Monoclinic Li6P2Te7Se from first principles

This crystal was derived from Cu3PSe4 (Pmn21) by replacing Cu by Li, then replacing 87.5% of the Se by Te in an ordered pattern.

How was it computed?
The geometry is from PBEsol (our DFT code, 420 eV cutoff) under symmetry constraints. Single-point runs followed with the hybrid HSE06 (VASP). Values from the machine-learned potential PET-OMat-S follow a separate relaxation.

Computing times, on virtual CPUs of a shared AMD EPYC server
Method | k-points | One run
PBEsol (our DFT code) | 3×4×4 | 73 s on 1 CPU
r2SCAN (our DFT code) | 3×4×4 | 1.7 min on 1 CPU
HSE06 (VASP) | 2×2×2 | not given
DD-r2SCANH (VASP) | 2×2×2 | not given
PET-OMat-S | n/a | under 1 s on 1 CPU
One run is the wall time to compute the 16-atom cell from scratch, at fixed geometry with those k-points, plus any analysis of its bands, orbitals and charges, which differs between methods. One run of DD-r2SCANH (VASP) leaves out the run for its permittivity.

Spin-orbit coupling is left out of the properties listed below, though the crystal holds Te. The formation energy's elemental references include orthorhombic P.

Where are the atoms?
Monoclinic, Pm (No. 6), with a = 6.930 Å, b = 8.703 Å, c = 7.384 Å, β = 90.3°
P 1a (0.487, 0, 0.804), 1b (0.987, 1/2, 0.193)
Li 1a (0.045, 0, 0.132), 1b (0.509, 1/2, 0.860), 2c (0.485, 0.227, 0.293), 2c (0.988, 0.240, 0.709)
Te 1a (0.639, 0, 0.105), 1b (0.103, 1/2, 0.880), 1b (0.631, 1/2, 0.219), 2c (0.597, 0.232, 0.645), 2c (0.106, 0.269, 0.351)
Se 1a (0.163, 0, 0.810)

What does the calculation predict?
Band gap (eV): PBEsol gives 0.79, HSE06 gives 1.62
Formation energy (eV/atom): PBEsol gives −0.474, PET-OMat-S gives −0.524
Volume per atom (Å³): PBEsol gives 27.84, PET-OMat-S gives 29.44
Bulk modulus (GPa): PET-OMat-S gives 20

In PBEsol the gap is indirect; the valence edge is mainly Te p; the conduction edge is mainly Te p and P s. Local-orbital BLYP in the program SIESTA disagrees on the volume per atom, giving 31.83 Å³.

What is known of its stability?
At 0 K, PBEsol finds a vibration that is very soft or unstable.